Relaxed structures: TiIr

In TiIr, every Ir atom was replaced by Ni or Ru. Each began in the structure of TiIr, and the atoms and the lattice relaxed within its symmetry.

TiIr (Pnma), relaxed in PBEsol (our DFT code):
{"group": "Pnma", "cell": {"a": 5.137, "b": 4.362, "c": 5.296}, "sites": [["Ir", "4c", 0.0842, 0.25, 0.3537], ["Ti", "4c", 0.1373, 0.25, 0.8736]]}

TiIr (Pnma), relaxed in vdW-DF-cx (VASP):
{"group": "Pnma", "cell": {"a": 5.152, "b": 4.373, "c": 5.299}, "sites": [["Ir", "4c", 0.0854, 0.25, 0.3538], ["Ti", "4c", 0.137, 0.25, 0.8733]]}

TiIr (Pnma), relaxed in SOGGA11 (VASP) (doubtful: it relaxed to a cell whose proportions differ from the given one's by over 8%):
{"group": "Pnma", "cell": {"a": 5.6, "b": 4.279, "c": 5.316}, "sites": [["Ir", "4c", 0.048, 0.25, 0.3272], ["Ti", "4c", 0.1641, 0.25, 0.8654]]}

TiIr (Pnma), relaxed in r2SCAN+rVV10 (our DFT code):
{"group": "Pnma", "cell": {"a": 5.196, "b": 4.372, "c": 5.279}, "sites": [["Ir", "4c", 0.0842, 0.25, 0.3516], ["Ti", "4c", 0.1388, 0.25, 0.8716]]}

TiIr (Pnma), relaxed in HSE06 (our DFT code):
{"group": "Pnma", "cell": {"a": 5.247, "b": 4.361, "c": 5.246}, "sites": [["Ir", "4c", 0.08, 0.25, 0.3478], ["Ti", "4c", 0.1417, 0.25, 0.8699]]}

TiIr (Pnma), relaxed in optB88-vdW (SIESTA):
{"group": "Pnma", "cell": {"a": 5.271, "b": 4.379, "c": 5.333}, "sites": [["Ir", "4c", 0.0818, 0.25, 0.3488], ["Ti", "4c", 0.1427, 0.25, 0.8723]]}

TiNi (Pnma), relaxed in PBEsol (our DFT code):
{"group": "Pnma", "cell": {"a": 5.098, "b": 4.057, "c": 5.071}, "sites": [["Ni", "4c", 0.0625, 0.25, 0.3618], ["Ti", "4c", 0.1568, 0.25, 0.8715]]}

TiNi (Pnma), relaxed in vdW-DF-cx (VASP):
{"group": "Pnma", "cell": {"a": 5.107, "b": 4.057, "c": 5.077}, "sites": [["Ni", "4c", 0.063, 0.25, 0.3617], ["Ti", "4c", 0.1565, 0.25, 0.8715]]}

TiNi (Pnma), relaxed in SOGGA11 (VASP) (doubtful: it relaxed to a cell whose proportions differ from the given one's by over 8%):
{"group": "Pnma", "cell": {"a": 5.616, "b": 4.11, "c": 5.09}, "sites": [["Ni", "4c", 0.046, 0.25, 0.3482], ["Ti", "4c", 0.1701, 0.25, 0.8602]]}

TiNi (Pnma), relaxed in r2SCAN+rVV10 (our DFT code):
{"group": "Pnma", "cell": {"a": 5.119, "b": 4.063, "c": 5.087}, "sites": [["Ni", "4c", 0.0625, 0.25, 0.3612], ["Ti", "4c", 0.1579, 0.25, 0.8713]]}

TiNi (Pnma), relaxed in HSE06 (our DFT code):
{"group": "Pnma", "cell": {"a": 5.144, "b": 4.047, "c": 5.111}, "sites": [["Ni", "4c", 0.0606, 0.25, 0.3599], ["Ti", "4c", 0.1627, 0.25, 0.8722]]}

TiNi (Pnma), relaxed in optB88-vdW (SIESTA):
{"group": "Pnma", "cell": {"a": 5.276, "b": 4.061, "c": 5.076}, "sites": [["Ni", "4c", 0.057, 0.25, 0.3564], ["Ti", "4c", 0.1618, 0.25, 0.8692]]}

TiRu (Pnma), unstable to distortion according to a learned potential, relaxed in r2SCAN (our DFT code):
{"group": "Pnma", "cell": {"a": 5.392, "b": 4.334, "c": 5.086}, "sites": [["Ru", "4c", 0.0982, 0.25, 0.343], ["Ti", "4c", 0.1373, 0.25, 0.868]]}

TiRu (Pnma), unstable to distortion according to a learned potential, relaxed in PBEsol (our DFT code):
{"group": "Pnma", "cell": {"a": 5.314, "b": 4.324, "c": 5.069}, "sites": [["Ru", "4c", 0.097, 0.25, 0.3457], ["Ti", "4c", 0.1374, 0.25, 0.8697]]}

TiRu (Pnma), unstable to distortion according to a learned potential, relaxed in vdW-DF-cx (VASP):
{"group": "Pnma", "cell": {"a": 5.321, "b": 4.326, "c": 5.078}, "sites": [["Ru", "4c", 0.0971, 0.25, 0.3454], ["Ti", "4c", 0.1371, 0.25, 0.8686]]}

TiRu (Pnma), unstable to distortion according to a learned potential, relaxed in SOGGA11 (VASP):
{"group": "Pnma", "cell": {"a": 5.464, "b": 4.341, "c": 5.176}, "sites": [["Ru", "4c", 0.0913, 0.25, 0.3383], ["Ti", "4c", 0.1408, 0.25, 0.8693]]}

TiRu (Pnma), unstable to distortion according to a learned potential, relaxed in r2SCAN+rVV10 (our DFT code):
{"group": "Pnma", "cell": {"a": 5.37, "b": 4.326, "c": 5.073}, "sites": [["Ru", "4c", 0.0984, 0.25, 0.3437], ["Ti", "4c", 0.1368, 0.25, 0.8677]]}

TiRu (Pnma), unstable to distortion according to a learned potential, relaxed in HSE06 (our DFT code):
{"group": "Pnma", "cell": {"a": 5.411, "b": 4.301, "c": 5.05}, "sites": [["Ru", "4c", 0.099, 0.25, 0.3397], ["Ti", "4c", 0.135, 0.25, 0.8665]]}

TiNi (Pnma), held on the lattice of TiIr, relaxed in r2SCAN (our DFT code):
{"group": "Pnma", "cell": {"a": 5.23, "b": 4.373, "c": 5.294}, "sites": [["Ni", "4c", 0.0636, 0.25, 0.3671], ["Ti", "4c", 0.1664, 0.25, 0.8794]]}

TiNi (Pnma), held on the lattice of TiIr, relaxed in PBEsol (our DFT code):
{"group": "Pnma", "cell": {"a": 5.137, "b": 4.362, "c": 5.296}, "sites": [["Ni", "4c", 0.0669, 0.25, 0.3688], ["Ti", "4c", 0.163, 0.25, 0.8803]]}

TiNi (Pnma), held on the lattice of TiIr, relaxed in vdW-DF-cx (VASP):
{"group": "Pnma", "cell": {"a": 5.152, "b": 4.373, "c": 5.299}, "sites": [["Ni", "4c", 0.068, 0.25, 0.3688], ["Ti", "4c", 0.163, 0.25, 0.8804]]}

TiNi (Pnma), held on the lattice of TiIr, relaxed in SOGGA11 (VASP) (doubtful: it relaxed to a cell whose proportions differ from the given one's by over 8%):
{"group": "Pnma", "cell": {"a": 5.601, "b": 4.278, "c": 5.317}, "sites": [["Ni", "4c", 0.0482, 0.25, 0.3514], ["Ti", "4c", 0.1688, 0.25, 0.867]]}

TiNi (Pnma), held on the lattice of TiIr, relaxed in r2SCAN+rVV10 (our DFT code):
{"group": "Pnma", "cell": {"a": 5.196, "b": 4.371, "c": 5.279}, "sites": [["Ni", "4c", 0.0649, 0.25, 0.3675], ["Ti", "4c", 0.1649, 0.25, 0.8794]]}

TiNi (Pnma), held on the lattice of TiIr, relaxed in HSE06 (our DFT code):
{"group": "Pnma", "cell": {"a": 5.242, "b": 4.362, "c": 5.248}, "sites": [["Ni", "4c", 0.0625, 0.25, 0.3668], ["Ti", "4c", 0.1706, 0.25, 0.8798]]}
